Cu2STe (P-4m2)

The starting structure is a calculated one from the Alexandria database (agm005626009).

Method
The geometry is from r2SCAN (our DFT code, 500 eV cutoff) under symmetry constraints. Values from the hybrid HSE06 (our DFT code), PBEsol (our DFT code) and the machine-learned potential PET-OMat-S follow a separate relaxation.

Computing times, on virtual CPUs of a shared AMD EPYC server
Method | k-points | One run
r2SCAN (our DFT code) | 10×10×7 | 62 s on 1 CPU
r2SCAN (VASP) | 10×10×7 | not given
PBEsol (our DFT code) | 10×10×7 | 43 s on 1 CPU
r2SCAN-L (VASP) | 10×10×7 | not given
SCAN (VASP) | 10×10×7 | not given
HSE06 (our DFT code) | 10×10×7 | 75 s on 6 CPUs
PET-OMat-S | n/a | under 1 s on 1 CPU
PBEsol+DMFT (w2dynamics) | 12×12×8 | not given
One run is the wall time to compute the 4-atom cell from scratch, at fixed geometry with those k-points, plus any analysis of its bands, orbitals and charges, which differs between methods. DMFT's k-points and times are for primitive cells, which can have fewer atoms, and one run covers its bands and all the iterations of its loop.

The formation energy's elemental references include the S8 molecule. The Fermi velocity is from interpolated bands, which at times puts it 10 to 20% too low. HSE06 tends to make a metal's bands too wide and its moments too large, so a GGA is often nearer to measurement. The density of states is a broadened average over interpolated bands, and can be 20% or more from the value at the Fermi level itself.

Structure
The crystal is tetragonal (P-4m2). Its primitive cell in extended XYZ format, in Å:
4
Lattice="3.8114 0 0 0 3.8114 0 0 0 5.6862" pbc="T T T"
S 1.906 1.906 2.843
Cu 0 1.906 1.687
Cu 1.906 0 3.999
Te 0 0 0

Properties
Property | r2SCAN | HSE06 | PBEsol | PET-OMat-S
Formation energy (eV/atom) | −0.203 | −0.112 | −0.136 | −0.135
Volume per atom (Å³) | 20.65 | 20.88 | 20.11 | 21.09
Bulk modulus (GPa) | n/a | 71 | 82 | 71
Density of states at E_F (states/eV per atom) | 0.58 | 0.45 | 0.58 | n/a
Shear modulus (GPa) | n/a | 16 | n/a | 14
Debye temperature from elasticity (K) | n/a | 204 | n/a | 191
Highest phonon at Γ (cm⁻¹) | 327 | 331 | 343 | 311
Mean Fermi velocity (10⁵ m/s) | 4.9 | 6.0 | 4.9 | n/a

It has no band gap in r2SCAN, and the states at the Fermi level are mainly Te p and Cu d. It has none in HSE06 either. Dynamical mean-field theory (PBEsol+DMFT in w2dynamics; U = 9.4 eV and J = 0.98 eV on Cu d; a static U of 3 eV on S p and 2 eV on Te p) describes the paramagnet at 600 K. Such results depend on U and J, and some true Mott insulators stay metals. The paramagnet is a Fermi liquid. It has a mass enhancement of 1.0 and no large unscreened d moment.

Stability
At 0 K, r2SCAN finds no imaginary vibration at the zone centre.